Relaxed structures: Sn2Si3C2Ge3

In Sn2Si3C2Ge3, every Sn atom was replaced by Zr, Ta or Pb. Each began in the structure of Sn2Si3C2Ge3, and the atoms and the lattice relaxed within its symmetry.

Pb2Si3C2Ge3 (Imm2), held on the lattice of Sn2Si3C2Ge3, relaxed in PBE (VASP):
{"group": "Imm2", "cell": {"a": 3.259, "b": 4.007, "c": 28.964}, "sites": [["C", "2b", 0, 0.5, 0.0476], ["C", "2b", 0, 0.5, 0.2574], ["Ge", "2b", 0, 0.5, 0.4685], ["Ge", "2b", 0, 0.5, 0.6247], ["Ge", "2b", 0, 0.5, 0.833], ["Pb", "2a", 0, 0, 0.2103], ["Pb", "2a", 0, 0, 0.409], ["Si", "2a", 0, 0, 0.0307], ["Si", "2a", 0, 0, 0.5809], ["Si", "2a", 0, 0, 0.788]]}
